Relaxed structures: Ga2Al2PAs3

In Ga2Al2PAs3, every Al atom was replaced by In or Sb. Each began in the structure of Ga2Al2PAs3, and the atoms and the lattice relaxed within its symmetry.

Ga2In2PAs3 (Cm), relaxed in PBEsol (VASP):
{"group": "Cm", "cell": {"a": 13.723, "b": 4.112, "c": 7.123, "beta": 99.96}, "sites": [["As", "2a", 0.0559, 0.5, 0.1853], ["As", "2a", 0.3203, 0.5, 0.9369], ["As", "2a", 0.3214, 0, 0.444], ["Ga", "2a", 0.0014, 0, 0.9925], ["Ga", "2a", 0.002, 0.5, 0.5082], ["In", "2a", 0.2435, 0, 0.7488], ["In", "2a", 0.2504, 0.5, 0.2494], ["P", "2a", 0.055, 0, 0.6849]]}

Ga2Sb2PAs3 (Cm), held on the lattice of Ga2Al2PAs3, relaxed in PBEsol (VASP):
{"group": "Cm", "cell": {"a": 13.169, "b": 3.974, "c": 6.876, "beta": 100.06}, "sites": [["As", "2a", 0.0255, 0.5, 0.2021], ["As", "2a", 0.3324, 0, 0.4385], ["As", "2a", 0.3481, 0.5, 0.905], ["Ga", "2a", 0.0607, 0.5, 0.5805], ["Ga", "2a", 0.0641, 0, 0.0015], ["P", "2a", 0.4638, 0.5, 0.6674], ["Sb", "2a", 0.2203, 0, 0.736], ["Sb", "2a", 0.2351, 0.5, 0.219]]}
